Crystal record: Hf2W2SSe7 (P3m1)

This crystal was modelled from Hf2Ti2SSe7 (P3m1; itself made from HfSe2 by substitution) by replacing Ti by W.

Structure relaxed by rev-vdW-DF2 in the program Quantum ESPRESSO. Also run on that structure: the hybrid HSE06 (VASP).

Computing times, on virtual CPUs of a shared Intel Xeon server
Method | k-points | One run
rev-vdW-DF2 (Quantum ESPRESSO) | 10×10×1 | 3.3 min on 8 CPUs
r2SCAN+rVV10 (VASP) | 10×10×1 | not given
HSE06 (VASP) | 10×10×1 | not given
One run is the wall time to compute the 12-atom cell from scratch, at fixed geometry with those k-points, plus any analysis of its bands, orbitals and charges, which differs between methods. HSE06 (VASP) takes its exact exchange from every second k-point along each axis.

A machine-learned potential finds that this structure, once disturbed, distorts and gains at least 80 meV per atom. The formation energy's elemental references include the S8 molecule. HSE06 tends to make a metal's bands too wide and its moments too large, so a GGA is often nearer to measurement. The density of states is a broadened average over interpolated bands, and can be 20% or more from the value at the Fermi level itself.

The crystal is trigonal (P3m1). Its primitive cell in extended XYZ format, in Å:
12
Lattice="3.5373 0 0 -1.7686 3.0634 0 0 0 24.4601" pbc="T T T"
S 0 2.042 19.864
W 0 0 6.159
W 0 0 12.207
Se 1.769 1.021 4.586
Se 0 2.042 1.664
Se 1.769 1.021 10.633
Se 0 2.042 7.733
Se 1.769 1.021 16.713
Se 0 2.042 13.78
Se 1.769 1.021 22.801
Hf 0 0 24.456
Hf 0 0 18.396

Method | Formation energy (eV/atom) | Volume per atom (Å³) | Density of states within 0.4 eV of E_F (states/eV per atom)
rev-vdW-DF2 | −0.834 | 22.09 | 0.36
HSE06 | n/a | n/a | 0.22

It has no band gap in rev-vdW-DF2, and the states at the Fermi level are mainly W d and Se p. It has none in HSE06 either.